Relaxed structures: CrMo3C2N2

Films of CrMo3C2N2 with (11-20) faces were cut to different thicknesses. Each has the bulk's composition, and bare surfaces. The in-plane lattice was held at the bulk's, and all atoms relaxed.

The (11-20) surface of CrMo3C2N2 (P3m1), 4.2 Å film, relaxed in r2SCAN:
24
Lattice="11.1276 0 0 0 4.9068 0 0 0 15.8155" pbc="T T F"
C 1.353 4.015 6.5
N 4.253 4.014 6.517
N 6.974 0.898 6.634
C 9.683 0.907 6.592
Mo 11.048 2.476 6.583
Mo 2.766 2.633 6.608
Mo 5.63 2.553 6.674
Cr 8.293 2.157 6.758
Mo 2.773 0.062 7.908
C 1.316 1.641 7.908
N 4.26 1.604 7.908
N 7.117 3.301 7.908
C 9.668 3.274 7.908
Cr 8.373 4.846 7.908
Mo 5.628 4.855 7.908
Mo 11.086 4.901 7.908
Cr 8.293 2.157 9.057
Mo 5.63 2.553 9.141
N 6.974 0.898 9.182
C 9.683 0.907 9.223
Mo 11.048 2.476 9.233
Mo 2.766 2.633 9.208
C 1.353 4.015 9.315
N 4.253 4.014 9.299

The (11-20) surface of CrMo3C2N2 (P3m1), 4.2 Å film, relaxed in PBEsol:
24
Lattice="11.0697 0 0 0 4.8765 0 0 0 15.8155" pbc="T T F"
C 1.353 3.997 6.518
N 4.223 3.983 6.542
N 6.949 0.893 6.637
C 9.628 0.906 6.608
Mo 10.998 2.461 6.587
Mo 2.762 2.604 6.602
Mo 5.597 2.496 6.675
Cr 8.258 2.172 6.762
Mo 2.764 0.049 7.908
C 1.322 1.637 7.908
N 4.211 1.595 7.908
N 7.052 3.286 7.908
C 9.618 3.262 7.908
Mo 5.597 4.838 7.908
Cr 8.312 4.834 7.908
Mo 11.029 4.872 7.908
Cr 8.258 2.172 9.053
Mo 5.597 2.496 9.14
N 6.949 0.893 9.178
C 9.628 0.906 9.208
Mo 10.998 2.461 9.229
Mo 2.762 2.604 9.213
C 1.353 3.997 9.297
N 4.223 3.983 9.273

The (11-20) surface of CrMo3C2N2 (P3m1), 5.6 Å film, spin-polarized, relaxed in r2SCAN:
32
Lattice="11.1276 0 0 0 4.9068 0 0 0 17.2232" pbc="T T F"
C 1.351 3.996 6.498
N 6.951 0.91 6.588
C 9.688 0.923 6.609
Mo 11.077 2.439 6.631
Mo 2.776 2.593 6.562
N 4.276 4.004 6.556
Cr 8.322 2.303 6.776
Mo 5.612 2.411 6.77
Cr 8.362 0.021 7.824
C 1.407 1.636 7.823
Mo 2.774 4.904 7.843
Mo 11.085 4.883 7.785
N 4.116 1.599 7.881
N 7.078 3.341 7.876
C 9.647 3.309 7.863
Mo 5.625 4.889 7.861
N 7.078 0.888 9.348
N 4.116 4.052 9.342
C 9.647 0.856 9.36
Mo 5.625 2.436 9.362
Mo 11.085 2.429 9.438
Mo 2.774 2.45 9.381
Cr 8.362 2.474 9.399
C 1.407 4.089 9.4
Cr 8.322 4.756 10.447
Mo 5.612 4.864 10.453
N 6.951 3.363 10.636
C 9.688 3.377 10.614
Mo 11.077 4.892 10.592
Mo 2.776 0.14 10.661
C 1.351 1.543 10.726
N 4.276 1.551 10.667

The (11-20) surface of CrMo3C2N2 (P3m1), 5.6 Å film, spin-polarized, relaxed in PBEsol:
32
Lattice="11.0697 0 0 0 4.8765 0 0 0 17.2232" pbc="T T F"
C 1.346 3.97 6.529
N 6.943 0.903 6.637
Mo 11.006 2.428 6.632
Mo 2.758 2.56 6.573
N 4.247 3.972 6.557
C 9.61 0.927 6.653
Cr 8.256 2.256 6.793
Mo 5.6 2.463 6.762
C 1.392 1.622 7.834
Mo 11.025 4.855 7.803
Cr 8.305 0.01 7.891
N 4.124 1.589 7.87
N 7.066 3.314 7.907
C 9.581 3.276 7.858
Mo 2.769 4.869 7.857
Mo 5.599 4.873 7.852
N 7.066 0.876 9.316
Cr 8.305 2.449 9.333
C 9.581 0.838 9.365
Mo 2.769 2.43 9.366
Mo 5.599 2.435 9.371
Mo 11.025 2.417 9.42
N 4.124 4.027 9.353
C 1.392 4.06 9.389
Cr 8.256 4.695 10.43
Mo 5.6 0.025 10.461
Mo 2.758 0.121 10.65
N 6.943 3.342 10.586
C 9.61 3.366 10.57
Mo 11.006 4.867 10.591
C 1.346 1.532 10.694
N 4.247 1.533 10.666

The (11-20) surface of CrMo3C2N2 (P3m1), 7.0 Å film, spin-polarized, relaxed in r2SCAN (doubtful):
40
Lattice="11.1276 0 0 0 4.9068 0 0 0 18.6309" pbc="T T F"
Mo 2.767 2.566 6.499
C 1.368 3.98 6.489
N 4.234 4.016 6.489
N 6.93 0.921 6.617
C 9.662 0.904 6.6
Mo 11.065 2.425 6.564
Cr 8.289 2.263 6.705
Mo 5.589 2.541 6.703
Mo 11.093 4.889 7.738
Mo 2.778 0.006 7.84
C 1.401 1.64 7.82
Mo 5.635 4.841 7.806
Cr 8.373 0.019 7.921
N 4.182 1.63 7.867
N 7.097 3.298 7.918
C 9.666 3.277 7.862
N 7.054 0.83 9.315
C 9.623 0.802 9.315
Cr 8.37 2.44 9.315
Mo 2.777 2.469 9.315
Mo 5.62 2.494 9.315
Mo 11.076 2.466 9.315
C 1.438 4.098 9.315
N 4.154 4.105 9.315
Cr 8.373 0.019 10.71
N 7.097 3.298 10.713
Mo 2.778 0.006 10.791
C 1.401 1.64 10.811
N 4.182 1.63 10.764
C 9.666 3.277 10.769
Mo 5.635 4.841 10.825
Mo 11.093 4.889 10.893
Cr 8.289 2.263 11.926
Mo 5.589 2.541 11.928
N 6.93 0.921 12.014
C 9.662 0.904 12.031
Mo 11.065 2.425 12.067
Mo 2.767 2.566 12.132
C 1.368 3.98 12.142
N 4.234 4.016 12.142

The (11-20) surface of CrMo3C2N2 (P3m1), 7.0 Å film, spin-polarized, relaxed in PBEsol:
40
Lattice="11.0697 0 0 0 4.8765 0 0 0 18.6309" pbc="T T F"
Mo 2.767 2.54 6.516
C 1.355 3.95 6.52
N 4.225 3.971 6.522
Mo 10.985 2.429 6.589
N 6.943 0.926 6.673
C 9.59 0.914 6.659
Mo 5.598 2.515 6.713
Cr 8.247 2.256 6.762
C 1.392 1.629 7.834
Mo 2.771 4.873 7.844
Mo 11.026 4.862 7.795
Cr 8.31 0.01 7.948
N 4.152 1.607 7.867
N 7.07 3.279 7.943
C 9.578 3.255 7.887
Mo 5.606 4.845 7.855
N 7.025 0.831 9.315
C 9.559 0.814 9.315
Mo 2.771 2.444 9.315
Cr 8.307 2.439 9.315
Mo 11.026 2.439 9.315
Mo 5.591 2.454 9.315
C 1.426 4.074 9.315
N 4.129 4.071 9.315
Cr 8.31 0.01 10.683
N 7.07 3.279 10.688
C 9.578 3.255 10.743
C 1.392 1.629 10.797
N 4.152 1.607 10.763
Mo 5.606 4.845 10.776
Mo 2.771 4.873 10.787
Mo 11.026 4.862 10.836
Cr 8.247 2.256 11.869
Mo 5.598 2.515 11.918
N 6.943 0.926 11.958
C 9.59 0.914 11.972
Mo 10.985 2.429 12.042
Mo 2.767 2.54 12.115
C 1.355 3.95 12.111
N 4.225 3.971 12.109
